Computed properties of BaCaZnP2 (Cmc21)

The starting structure is a calculated one from the Open Quantum Materials Database.

Method
Our DFT code relaxed the cell in HSE06, with our DFT code's soft PAW datasets, plane waves to 420 eV, Gaussian smearing of 0.02 eV. That geometry also served for optB86b-vdW+U (VASP; U = 7.5 eV on Zn d). A copy was also relaxed with r2SCAN (our DFT code) and the machine-learned potential PET-OMat-S.

Computing times, on virtual CPUs of a shared AMD EPYC server
Method | k-points | One run
HSE06 (our DFT code) | 6×4×6 | 2.1 min on 4 CPUs
r2SCAN (our DFT code) | 6×4×6 | 84 s on 2 CPUs
optB86b-vdW+U (VASP) | 6×4×6 | not given
r2SCAN+rVV10 (our DFT code) | 6×4×6 | 74 s on 1 CPU
HSE12s+SOC (our DFT code) | 3×2×3 | 4 min on 2 CPUs
PET-OMat-S | n/a | under 1 s on 1 CPU
One run is the wall time to compute the 10-atom cell from scratch, at fixed geometry with those k-points, plus any analysis of its bands, orbitals and charges, which differs between methods.

The formation energy's elemental references include orthorhombic P.

Structure
data_BaCaZnP2
_symmetry_space_group_name_H-M 'Cmc21'
_symmetry_Int_Tables_number 36
_cell_length_a 4.226
_cell_length_b 16.864
_cell_length_c 7.006
_cell_angle_alpha 90
_cell_angle_beta 90
_cell_angle_gamma 90
loop_
_atom_site_label
_atom_site_fract_x
_atom_site_fract_y
_atom_site_fract_z
P1 0 0.1572 0.4418
P2 0 0.4458 0.4886
Ca1 0 0.0257 0.696
Zn1 0 0.5889 0.3559
Ba1 0 0.2019 0.0015

Properties
Property | HSE06 | r2SCAN | optB86b-vdW+U | PET-OMat-S
Band gap (eV) | 1.26 | 0.91 | 0.67 | n/a
Formation energy (eV/atom) | −1.097 | −1.162 | n/a | −0.976
Volume per atom (Å³) | 24.97 | 24.87 | n/a | 25.32
Bulk modulus (GPa) | n/a | n/a | n/a | 48
Harmonic-mean electron mass (m_e) | n/a | 0.337 | 0.318 | n/a
Harmonic-mean hole mass (m_e) | n/a | 0.36 | 0.35 | n/a

In HSE06 the gap is indirect. PBEsol in our DFT code disagrees on the harmonic-mean hole mass, giving 0.56 m_e.

Stability
At 0 K, PBEsol in our DFT code finds no imaginary vibration at the zone centre.